Relaxed structures: MoCr2Si6

Biaxial strain was applied to MoCr2Si6 in the (001) plane. Positive strain is tensile. Indices refer to the conventional cell of the ordered crystal (C222). On the hexagonal axes of the simpler crystal in which Cr and Mo aren't told apart, (001) is of the type {0001}. The atoms and the rest of the lattice relaxed, so that the only stress is the imposed one.

MoCr2Si6 (C222), -0.8% biaxial strain in the (001) plane, relaxed in PBE (VASP):
{"group": "C222", "cell": {"a": 4.469, "b": 7.693, "c": 6.469}, "sites": [["Cr", "4k", 0.25, 0.25, 0.1648], ["Mo", "2c", 0, 0.5, 0.5], ["Si", "4h", 0, 0.1664, 0.5], ["Si", "8l", 0.2447, 0.0845, 0.839]]}

MoCr2Si6 (C222), -1.6% biaxial strain in the (001) plane, relaxed in PBE (VASP):
{"group": "C222", "cell": {"a": 4.433, "b": 7.631, "c": 6.498}, "sites": [["Cr", "4k", 0.25, 0.25, 0.1647], ["Mo", "2c", 0, 0.5, 0.5], ["Si", "4h", 0, 0.1664, 0.5], ["Si", "8l", 0.2449, 0.0844, 0.839]]}

MoCr2Si6 (C222), -2.4% biaxial strain in the (001) plane, relaxed in PBE (VASP):
{"group": "C222", "cell": {"a": 4.397, "b": 7.569, "c": 6.529}, "sites": [["Cr", "4k", 0.25, 0.25, 0.1646], ["Mo", "2c", 0, 0.5, 0.5], ["Si", "4h", 0, 0.1663, 0.5], ["Si", "8l", 0.2451, 0.0843, 0.8389]]}

MoCr2Si6 (C222), -2.4% biaxial strain in the (001) plane, other dimensions held, relaxed in PBE (VASP):
{"group": "C222", "cell": {"a": 4.397, "b": 7.569, "c": 6.44}, "sites": [["Cr", "4k", 0.25, 0.25, 0.1648], ["Mo", "2c", 0, 0.5, 0.5], ["Si", "4h", 0, 0.1663, 0.5], ["Si", "8l", 0.2449, 0.0845, 0.8391]]}
